Relaxed structures: Hf3Ta2NbC6

The amount of N in Hf3Ta2NbC6 was varied, by putting it in place of one C atom (site 2 of 6) in cells of 24 and 12 atoms. In each cell the atoms and the lattice relaxed.

Hf3Ta2NbC6 (Pmm2), relaxed in r2SCAN (VASP):
{"group": "Pmm2", "cell": {"a": 3.213, "b": 4.549, "c": 9.645}, "sites": [["C", "1b", 0, 0.5, 0.0027], ["C", "1b", 0, 0.5, 0.335], ["C", "1b", 0, 0.5, 0.6623], ["C", "1c", 0.5, 0, 0.1631], ["C", "1c", 0.5, 0, 0.4988], ["C", "1c", 0.5, 0, 0.8384], ["Hf", "1a", 0, 0, 0.3304], ["Hf", "1a", 0, 0, 0.6673], ["Hf", "1d", 0.5, 0.5, 0.8354], ["Nb", "1d", 0.5, 0.5, 0.168], ["Ta", "1a", 0, 0, 0.0021], ["Ta", "1d", 0.5, 0.5, 0.4966]]}

Hf3Ta2NbC6 (Pmm2), relaxed in PBEsol (VASP):
{"group": "Pmm2", "cell": {"a": 3.193, "b": 4.52, "c": 9.589}, "sites": [["C", "1b", 0, 0.5, 0.0033], ["C", "1b", 0, 0.5, 0.3343], ["C", "1b", 0, 0.5, 0.6623], ["C", "1c", 0.5, 0, 0.1631], ["C", "1c", 0.5, 0, 0.4987], ["C", "1c", 0.5, 0, 0.8384], ["Hf", "1a", 0, 0, 0.3305], ["Hf", "1a", 0, 0, 0.6673], ["Hf", "1d", 0.5, 0.5, 0.8353], ["Nb", "1d", 0.5, 0.5, 0.168], ["Ta", "1a", 0, 0, 0.0019], ["Ta", "1d", 0.5, 0.5, 0.4968]]}

N substituting for C (site 2 of 6) in Hf3Ta2NbC6 (Pmm2), 8.33% N, relaxed in r2SCAN (VASP):
24
Lattice="-3.2063 -4.5569 0 -3.2063 4.5569 0 3.2063 0 -9.6194" pbc="T T T"
C 0 -2.278 -9.585
C 0 2.278 -9.585
Nb -1.603 -2.137 -8.004
C -1.603 0 -8.032
N 1.603 0 -8.043
Nb -1.603 2.137 -8.004
C 0 -2.278 -6.408
Hf -3.22 0 -6.437
Hf 0.014 0 -6.437
C 0 2.278 -6.408
Ta -1.603 -2.282 -4.837
C -1.603 0 -4.833
C 1.603 0 -4.832
Ta -1.603 2.282 -4.837
C -3.206 -2.278 -3.248
Hf -3.204 0 -3.197
Hf -0.002 0 -3.197
C -3.206 2.278 -3.248
Hf -1.603 -2.267 -1.588
Hf -1.603 2.267 -1.588
C -4.809 0 -1.538
C -1.603 0 -1.549
Ta -6.404 0 0.001
Ta -3.215 0 0.001

N substituting for C (site 2 of 6) in Hf3Ta2NbC6 (Pmm2), 8.33% N, relaxed in PBEsol (VASP):
24
Lattice="-3.1877 -4.5264 0 -3.1877 4.5264 0 3.1877 0 -9.5651" pbc="T T T"
Ta -3.182 0 -9.561
Ta -0.005 0 -9.561
C 0 -2.263 -9.527
C 0 2.263 -9.527
Nb -1.594 -2.142 -7.957
C -1.594 0 -7.989
N 1.594 0 -8
Nb -1.594 2.142 -7.957
C 0 -2.263 -6.377
Hf -3.2 0 -6.402
Hf 0.012 0 -6.402
C 0 2.263 -6.377
Ta -1.594 -2.266 -4.809
C -1.594 0 -4.806
C 1.594 0 -4.804
Ta -1.594 2.266 -4.809
C -3.188 -2.263 -3.23
Hf -3.186 0 -3.179
Hf -0.002 0 -3.179
C -3.188 2.263 -3.23
Hf -1.594 -2.255 -1.579
Hf -1.594 2.255 -1.579
C -4.781 0 -1.53
C -1.594 0 -1.54

N substituting for C (site 2 of 6) in Hf3Ta2NbC6 (Pmm2), 16.7% N, relaxed in r2SCAN (VASP):
12
Lattice="-3.2071 0 0 0 -4.5329 0 0 0 9.6106" pbc="T T T"
C 0 -2.266 0.031
Nb -1.604 -2.266 1.621
N -1.604 0 1.59
C 0 -2.266 3.208
Hf 0 0 3.189
Ta -1.604 -2.266 4.776
C -1.604 0 4.77
C 0 -2.266 6.365
Hf 0 0 6.417
Hf -1.604 -2.266 8.024
C -1.604 0 8.079
Ta 0 0 9.593

N substituting for C (site 2 of 6) in Hf3Ta2NbC6 (Pmm2), 16.7% N, relaxed in PBEsol (VASP):
12
Lattice="-3.1881 0 0 0 -4.5051 0 0 0 9.5546" pbc="T T T"
C 0 -2.253 0.035
Nb -1.594 -2.253 1.61
N -1.594 0 1.576
C 0 -2.253 3.185
Hf 0 0 3.165
Ta -1.594 -2.253 4.75
C -1.594 0 4.744
C 0 -2.253 6.328
Hf 0 0 6.379
Hf -1.594 -2.253 7.978
C -1.594 0 8.031
Ta 0 0 9.547
